Relaxed structures: YAl

Films of YAl with (110) faces were cut to different thicknesses. Each has the bulk's composition, and bare surfaces. The in-plane lattice was held at the bulk's, and all atoms relaxed.

YAl (Pm-3m), relaxed in r2SCAN+rVV10 (VASP):
{"group": "Pm-3m", "cell": {"a": 3.593}, "sites": [["Al", "1b", 0.5, 0.5, 0.5], ["Y", "1a", 0, 0, 0]]}

YAl (Pm-3m), relaxed in r2SCAN-L (VASP):
{"group": "Pm-3m", "cell": {"a": 3.583}, "sites": [["Al", "1b", 0.5, 0.5, 0.5], ["Y", "1a", 0, 0, 0]]}

The (110) surface of YAl (Pm-3m), 5.0 Å film, relaxed in r2SCAN (VASP):
4
Lattice="3.6017 0 0 0 5.0936 0 0 0 15.5187" pbc="T T F"
Y 0 2.547 6.198
Al 1.801 0 6.785
Al 1.801 2.547 8.734
Y 0 0 9.32

The (110) surface of YAl (Pm-3m), 5.0 Å film, relaxed in PBEsol (GPAW):
4
Lattice="3.5628 0 0 0 5.0385 0 0 0 15.5187" pbc="T T F"
Y 0 2.519 6.202
Al 1.781 0 6.807
Al 1.781 2.519 8.712
Y 0 0 9.317

The (110) surface of YAl (Pm-3m), 5.0 Å film, relaxed in r2SCAN+rVV10 (VASP):
4
Lattice="3.5932 0 0 0 5.0816 0 0 0 15.5187" pbc="T T F"
Y 0 2.541 6.192
Al 1.797 0 6.795
Al 1.797 2.541 8.724
Y 0 0 9.327

The (110) surface of YAl (Pm-3m), 7.6 Å film, relaxed in r2SCAN (VASP):
6
Lattice="3.6017 0 0 0 5.0936 0 0 0 18.0375" pbc="T T F"
Y 0 2.547 6.39
Al 1.801 0 6.458
Y 0 0 9.019
Al 1.801 2.547 9.019
Al 1.801 0 11.58
Y 0 2.547 11.648

The (110) surface of YAl (Pm-3m), 7.6 Å film, relaxed in r2SCAN+rVV10 (VASP):
6
Lattice="3.5932 0 0 0 5.0816 0 0 0 18.0375" pbc="T T F"
Y 0 2.541 6.385
Al 1.797 0 6.463
Y 0 0 9.019
Al 1.797 2.541 9.019
Al 1.797 0 11.575
Y 0 2.541 11.652

The (110) surface of YAl (Pm-3m), 10.1 Å film, relaxed in r2SCAN (VASP):
8
Lattice="3.6017 0 0 0 5.0936 0 0 0 20.5562" pbc="T T F"
Y 0 2.547 6.259
Al 1.801 0 6.617
Al 1.801 2.547 8.762
Y 0 0 9.158
Y 0 2.547 11.398
Al 1.801 0 11.794
Al 1.801 2.547 13.939
Y 0 0 14.297

The (110) surface of YAl (Pm-3m), 10.1 Å film, relaxed in r2SCAN+rVV10 (VASP):
8
Lattice="3.5932 0 0 0 5.0816 0 0 0 20.5562" pbc="T T F"
Y 0 2.541 6.254
Al 1.797 0 6.625
Al 1.797 2.541 8.758
Y 0 0 9.161
Y 0 2.541 11.395
Al 1.797 0 11.798
Al 1.797 2.541 13.931
Y 0 0 14.302

The (110) surface of YAl (Pm-3m), 10.1 Å film, relaxed in r2SCAN-L (VASP):
8
Lattice="3.5828 0 0 0 5.0669 0 0 0 20.5562" pbc="T T F"
Y 0 2.533 6.302
Al 1.791 0 6.609
Al 1.791 2.533 8.799
Y 0 0 9.143
Y 0 2.533 11.414
Al 1.791 0 11.757
Al 1.791 2.533 13.947
Y 0 0 14.254

The (110) surface of YAl (Pm-3m), 12.6 Å film, relaxed in r2SCAN (VASP):
10
Lattice="3.6017 0 0 0 5.0936 0 0 0 23.075" pbc="T T F"
Y 0 2.547 6.321
Al 1.801 0 6.5
Al 1.801 2.547 8.888
Y 0 0 9.054
Al 1.801 0 11.537
Y 0 2.547 11.537
Y 0 0 14.021
Al 1.801 2.547 14.187
Al 1.801 0 16.575
Y 0 2.547 16.754

The (110) surface of YAl (Pm-3m), 12.6 Å film, relaxed in r2SCAN+rVV10 (VASP):
10
Lattice="3.5932 0 0 0 5.0816 0 0 0 23.075" pbc="T T F"
Y 0 2.541 6.322
Al 1.797 0 6.514
Al 1.797 2.541 8.89
Y 0 0 9.06
Al 1.797 0 11.537
Y 0 2.541 11.537
Y 0 0 14.014
Al 1.797 2.541 14.185
Al 1.797 0 16.561
Y 0 2.541 16.753
